Relaxed structures: CaS2

The crystal structure of CaS2 was changed from Pna21 to pyrite, octahedral (1T) or trigonal prismatic (2H). The composition was held, and the atoms and the lattice relaxed within each structure's symmetry.

CaS2 (Pna21), relaxed in r2SCAN+D3(BJ) (VASP):
{"group": "Pna2_1", "cell": {"a": 8.463, "b": 4.337, "c": 7.277}, "sites": [["Ca", "4a", 0.1158, 0.1366, 0.0012], ["S", "4a", 0.0802, 0.3715, 0.3803], ["S", "4a", 0.1868, 0.1456, 0.6058]]}

CaS2 (Pna21), relaxed in rev-vdW-DF2 (VASP):
{"group": "Pna2_1", "cell": {"a": 8.424, "b": 4.347, "c": 7.289}, "sites": [["Ca", "4a", 0.1135, 0.1355, 0.0013], ["S", "4a", 0.0817, 0.3739, 0.3783], ["S", "4a", 0.1899, 0.1439, 0.6077]]}

CaS2 (Pna21), relaxed in vdW-DF-C09 (SIESTA):
{"group": "Pna2_1", "cell": {"a": 8.351, "b": 4.346, "c": 7.253}, "sites": [["Ca", "4a", 0.1115, 0.1361, 0.0016], ["S", "4a", 0.0825, 0.3772, 0.3757], ["S", "4a", 0.1933, 0.1428, 0.6101]]}

CaS2 (Pa-3), relaxed in rev-vdW-DF2 (VASP):
{"group": "Pa-3", "cell": {"a": 6.609}, "sites": [["Ca", "4a", 0, 0, 0], ["S", "8c", 0.0926, 0.5926, 0.9074]]}

CaS2 (Pa-3), relaxed in vdW-DF-C09 (SIESTA):
{"group": "Pa-3", "cell": {"a": 6.576}, "sites": [["Ca", "4a", 0, 0, 0], ["S", "8c", 0.0942, 0.5942, 0.9058]]}

CaS2 (P-3m1), unstable to distortion according to a learned potential, relaxed in rev-vdW-DF2 (VASP):
{"group": "P-3m1", "cell": {"a": 4.371, "c": 4.191}, "sites": [["Ca", "1a", 0, 0, 0], ["S", "2d", "1/3", "2/3", 0.2788]]}

CaS2 (P-3m1), unstable to distortion according to a learned potential, relaxed in vdW-DF-C09 (SIESTA):
{"group": "P-3m1", "cell": {"a": 4.393, "c": 3.99}, "sites": [["Ca", "1a", 0, 0, 0], ["S", "2d", "1/3", "2/3", 0.2871]]}
